Relaxed structures: LiGaAsCl

Biaxial strain was applied to LiGaAsCl in the (010) plane. Positive strain is tensile. Indices refer to the conventional cell of the ordered crystal (I212121). The atoms and the rest of the lattice relaxed, so that the only stress is the imposed one.

LiGaAsCl (I212121), relaxed in PBE (GPAW) (doubtful):
{"group": "I2_12_12_1", "cell": {"a": 5.96, "b": 6.014, "c": 10.533}, "sites": [["As", "4a", 0.2215, 0, 0.25], ["Cl", "4b", 0.25, 0.4638, 0], ["Ga", "4c", 0, 0.25, 0.8294], ["Li", "4c", 0, 0.25, 0.4128]]}

LiGaAsCl (I212121), -2% biaxial strain in the (010) plane, relaxed in PBE (GPAW) (doubtful):
{"group": "I2_12_12_1", "cell": {"a": 5.841, "b": 6.109, "c": 10.321}, "sites": [["As", "4a", 0.2184, 0, 0.25], ["Cl", "4b", 0.25, 0.4627, 0], ["Ga", "4c", 0, 0.25, 0.829], ["Li", "4c", 0, 0.25, 0.4153]]}

LiGaAsCl (I212121), -1% biaxial strain in the (010) plane, relaxed in PBE (GPAW) (doubtful):
{"group": "I2_12_12_1", "cell": {"a": 5.901, "b": 6.063, "c": 10.427}, "sites": [["As", "4a", 0.22, 0, 0.25], ["Cl", "4b", 0.25, 0.4633, 0], ["Ga", "4c", 0, 0.25, 0.8292], ["Li", "4c", 0, 0.25, 0.414]]}

LiGaAsCl (I212121), +1% biaxial strain in the (010) plane, relaxed in PBE (GPAW) (doubtful):
{"group": "I2_12_12_1", "cell": {"a": 5.965, "b": 6.02, "c": 10.637}, "sites": [["As", "4b", 0.25, 0.0271, 0.5], ["Cl", "4a", 0.2145, 0.5, 0.75], ["Ga", "4c", 0, 0.25, 0.9204], ["Li", "4c", 0, 0.25, 0.3384]]}

LiGaAsCl (I212121), +2% biaxial strain in the (010) plane, relaxed in PBE (GPAW) (doubtful):
{"group": "I2_12_12_1", "cell": {"a": 5.916, "b": 6.08, "c": 10.743}, "sites": [["As", "4b", 0.25, 0.0257, 0.5], ["Cl", "4a", 0.2152, 0.5, 0.75], ["Ga", "4c", 0, 0.25, 0.9204], ["Li", "4c", 0, 0.25, 0.3394]]}

LiGaAsCl (I212121), +2% biaxial strain in the (010) plane, other dimensions held, relaxed in PBE (GPAW) (doubtful):
{"group": "I2_12_12_1", "cell": {"a": 6.015, "b": 6.08, "c": 10.743}, "sites": [["As", "4b", 0.25, 0.0237, 0.5], ["Cl", "4a", 0.2148, 0.5, 0.75], ["Ga", "4c", 0, 0.25, 0.9206], ["Li", "4c", 0, 0.25, 0.3397]]}
